CuInNCl (R3m)

The starting structure is that of MgO (Fm-3m), with O replaced by equal parts of N and Cl and Mg replaced by equal parts of Cu and In in one ordered arrangement.

Method
PBE+D3(BJ): plane-wave DFT (VASP), gave the structure

Computing times, on virtual CPUs of a shared server
Method | k-points | One run
PBE+D3(BJ) (VASP) | 11×11×11 | 3.7 min on 1 CPU
LAK (VASP) | 11×11×11 | 15 min on 2 CPUs
One run is the wall time to compute the 4-atom cell from scratch, at fixed geometry with those k-points, plus any analysis of its bands, orbitals and charges, which differs between methods.

A machine-learned potential finds that this structure, once disturbed, distorts and gains at least 248 meV per atom. The density of states is a broadened average over interpolated bands, and can be 20% or more from the value at the Fermi level itself. The orbitals' densities at the program's own Fermi level add up to more than the PBE+D3(BJ) density of states. Two such values in three are over 10% too low, and some by half.

Structure
data_CuInNCl
_symmetry_space_group_name_H-M 'R3m'
_symmetry_Int_Tables_number 160
_cell_length_a 3.474
_cell_length_b 3.474
_cell_length_c 17.718
_cell_angle_alpha 90
_cell_angle_beta 90
_cell_angle_gamma 120
loop_
_atom_site_label
_atom_site_fract_x
_atom_site_fract_y
_atom_site_fract_z
N1 0 0 0.7551
Cl1 0 0 0.2612
Cu1 0 0 0.0139
In1 0 0 0.4698

Properties
Method | Formation energy (eV/atom) | Volume per atom (Å³) | Density of states at E_F (states/eV per atom)
PBE+D3(BJ) | 0.057 | 15.43 | 0.10

It has no band gap in PBE+D3(BJ). Local-orbital optB88-vdW in the program SIESTA disagrees on the formation energy, giving −0.162 eV/atom.

Stability
In PBE+D3(BJ) it is unstable against its elements.